GaAl4P4Sb (R3m)

The starting structure is that of AlP (F-43m), with 1/5 of the P replaced by Sb and 1/5 of the Al replaced by Ga in one ordered arrangement.

How was it computed?
Our DFT code relaxed the cell in r2SCAN, with our DFT code's soft PAW datasets, plane waves to 500 eV, Gaussian smearing of 0.1 eV. That geometry also served for the hybrid HSE06 (our DFT code).

Computing times, on virtual CPUs of a shared AMD EPYC server
Method | k-points | One run
r2SCAN (our DFT code) | 9×9×9 | 2.4 min on 1 CPU
TASK (VASP) | 9×9×9 | not given
r2SCAN+SOC (our DFT code) | 9×9×9 | 2.2 min on 2 CPUs
HSE06 (our DFT code) | 9×9×9 | 61 s on 16 CPUs
One run is the wall time to compute the 10-atom cell from scratch, at fixed geometry with those k-points, plus any analysis of its bands, orbitals and charges, which differs between methods.

Spin-orbit coupling is left out of the properties listed below, though the crystal holds Sb. The formation energy's elemental references include orthorhombic P. For the thermal conductivity, force constants were fitted to randomly displaced supercells, with k-meshes of their own, for the phonons' Boltzmann equation with three-phonon, four-phonon and isotope scattering. The crystal is perfect, ordered and at its 0 K volume, and conduction and scattering by electrons are left out. With r2SCAN or PBEsol, half of about 90 measured crystals came within a fifth and nine in ten within a factor of 2, not counting the softest and most anharmonic, for which no value is given. Where a gap was too narrow for Born charges, long-range dipole forces are left out, which in tests changed a value by up to about 10%. A random alloy can conduct several times less than an ordered one, and tens of times less if its masses differ widely. A learned potential lacks long-range dipole forces, and is typically 10 to 25% from DFT.

Where are the atoms?
{"space_group": "R3m (No. 160, hexagonal axes)", "abc_angstrom": [3.963, 3.963, 48.752], "angles": [90, 90, 120], "sites": [["Al", "3a", 0, 0, 0.9945], ["Al", "3a", 0, 0, 0.4053], ["Al", "3a", 0, 0, 0.1999], ["Al", "3a", 0, 0, 0.5973], ["P", "3a", 0, 0, 0.7538], ["P", "3a", 0, 0, 0.1513], ["P", "3a", 0, 0, 0.5486], ["P", "3a", 0, 0, 0.946], ["Ga", "3a", 0, 0, 0.8024], ["Sb", "3a", 0, 0, 0.3509]]}

What does the calculation predict?
Property | Method and value
Band gap (eV) | r2SCAN gives 0.36, HSE06 gives 0.65
Formation energy (eV/atom) | r2SCAN gives −0.548
Volume per atom (Å³) | r2SCAN gives 22.10
Mean lattice thermal conductivity at 300 K (W/(m K)) | r2SCAN gives 30.7

In r2SCAN the valence edge is mainly Sb p; the conduction edge is mainly Al p and P s. In VASP, PBEsol gives a mean lattice thermal conductivity at 300 K of 19.9 W/(m K) (while in our DFT code it gives 22.2 W/(m K)). PBEsol in our DFT code disagrees on the band gap, giving 0.00 eV. Local-orbital LDA in the program CP2K disagrees on the band gap, giving 0.05 eV.

What is known of its stability?
At 0 K, r2SCAN finds no imaginary vibration at the zone centre.